Computed properties of GaTaGe2 (P63mc)

This crystal was built from GaVGe2 (P63mc; itself made from SiC by substitution) by replacing V by Ta.

How was it computed?
The DFT code relaxed the cell in PBE, with the DFT code's soft PAW datasets, plane waves to 420 eV, Gaussian smearing of 0.1 eV. A copy was also relaxed with r2SCAN.

Computing times, on virtual CPUs of a shared Intel Xeon (Granite Rapids) server
Method | k-points | One run
PBE | 11×11×4 | 1.9 min on 1 CPU
r2SCAN | 11×11×4 | 3.1 min on 1 CPU
One run is the wall time to compute the 8-atom cell from scratch, at fixed geometry with those k-points, plus any analysis of its bands, orbitals and charges, which differs between methods.

A machine-learned potential finds that this structure, once disturbed, distorts and gains at least 339 meV per atom. The density of states is a broadened average over interpolated bands, and can be 20% or more from the value at the Fermi level itself. The orbitals' densities at the program's own Fermi level add up to more than the PBE density of states. Two such values in three are over 10% too low, and some by half.

What does the calculation predict?
Method | Formation energy (eV/atom) | Volume per atom (Å³) | Density of states at E_F (states/eV per atom)
PBE | 0.329 | 19.75 | 0.29
r2SCAN | 0.359 | 19.21 | 0.25

It has no band gap in PBE. The machine-learned potential SevenNet-0 has no result, as it relaxes the parent to another structure.

What is known of its stability?
In PBE it is unstable against its elements.

Where are the atoms?
The crystal is hexagonal, P63mc (No. 186), with a = 4.146 Å, c = 10.613 Å. Its sites are Ta 2b (2/3, 1/3, 0.0286); Ga 2a (0, 0, 0.1652); Ge 2b (1/3, 2/3, 0.2591), 2a (0, 0, 0.4231).